Relaxed structures: ZrAs2

Biaxial strain was applied to ZrAs2 in the (100) plane. Positive strain is tensile. The atoms and the rest of the lattice relaxed, so that the only stress is the imposed one.

ZrAs2 (Pnma), +1.5% biaxial strain in the (100) plane, relaxed in PBE (VASP):
{"group": "Pnma", "cell": {"a": 6.786, "b": 3.774, "c": 9.263}, "sites": [["As", "4c", 0.0837, 0.75, 0.149], ["As", "4c", 0.1208, 0.75, 0.5423], ["Zr", "4c", 0.2282, 0.75, 0.838]]}

ZrAs2 (Pnma), +3% biaxial strain in the (100) plane, relaxed in PBE (VASP):
{"group": "Pnma", "cell": {"a": 6.715, "b": 3.83, "c": 9.4}, "sites": [["As", "4c", 0.0851, 0.75, 0.1511], ["As", "4c", 0.1218, 0.75, 0.5418], ["Zr", "4c", 0.2289, 0.75, 0.8377]]}

ZrAs2 (Pnma), +4.5% biaxial strain in the (100) plane, relaxed in PBE (VASP):
{"group": "Pnma", "cell": {"a": 6.644, "b": 3.886, "c": 9.537}, "sites": [["As", "4c", 0.0864, 0.75, 0.1534], ["As", "4c", 0.123, 0.75, 0.5412], ["Zr", "4c", 0.2297, 0.75, 0.8374]]}

ZrAs2 (Pnma), +4.5% biaxial strain in the (100) plane, other dimensions held, relaxed in PBE (VASP):
{"group": "Pnma", "cell": {"a": 6.854, "b": 3.886, "c": 9.537}, "sites": [["As", "4c", 0.0841, 0.75, 0.1522], ["As", "4c", 0.1198, 0.75, 0.5418], ["Zr", "4c", 0.2289, 0.75, 0.8378]]}
